Trigonal TiSn3S5Te3 from first principles

This crystal was modelled from ZrSn3S5Te3 (P3m1; itself made from SnS2 by substitution) by replacing Zr by Ti.

Structure relaxed by r2SCAN+D3(BJ) in the program VASP. Also run on that structure: the hybrid HSE06+D3(BJ) (VASP). Relaxed separately: rev-vdW-DF2 (VASP).

Computing times, on virtual CPUs of a shared Intel Xeon server
Method | k-points | One run
r2SCAN+D3(BJ) (VASP) | 10×10×2 | not given
r2SCAN+D3(BJ) (GPAW) | 10×10×2 | 17 min on 8 CPUs
rev-vdW-DF2 (VASP) | 10×10×2 | not given
mBEEF (VASP) | 10×10×2 | not given
HSE06+D3(BJ) (VASP) | 10×10×2 | not given
One run is the wall time to compute the 12-atom cell from scratch, at fixed geometry with those k-points, plus any analysis of its bands, orbitals and charges, which differs between methods. HSE06+D3(BJ) (VASP) takes its exact exchange from every second k-point along each axis.

The formation energy's elemental references include the S8 molecule. HSE06+D3(BJ) tends to make a metal's bands too wide and its moments too large, so a GGA is often nearer to measurement. The density of states is a broadened average over interpolated bands, and can be 20% or more from the value at the Fermi level itself.

The crystal is trigonal (P3m1). Its primitive cell in extended XYZ format, in Å:
12
Lattice="3.7432 0 0 -1.8716 3.2417 0 0 0 25.1755" pbc="T T T"
S 0 2.161 24.908
S 0 2.161 6.295
S 0 0 21.973
S 0 2.161 12.927
S 0 2.161 19.106
Ti 0 0 14.06
Sn 1.872 1.081 7.745
Sn 0 0 1.171
Sn 1.872 1.081 20.545
Te 0 0 9.658
Te 1.872 1.081 3.086
Te 1.872 1.081 15.872

Property | Method and value
Formation energy (eV/atom) | r2SCAN+D3(BJ) gives −0.556, rev-vdW-DF2 gives −0.496
Volume per atom (Å³) | r2SCAN+D3(BJ) gives 25.46, rev-vdW-DF2 gives 25.40
Density of states within 0.4 eV of E_F (states/eV per atom) | r2SCAN+D3(BJ) gives 0.31, HSE06+D3(BJ) gives 0.17, rev-vdW-DF2 gives 0.44

It has no band gap in r2SCAN+D3(BJ), and the states at the Fermi level are mainly Te p and Ti d. It has none in HSE06+D3(BJ) either.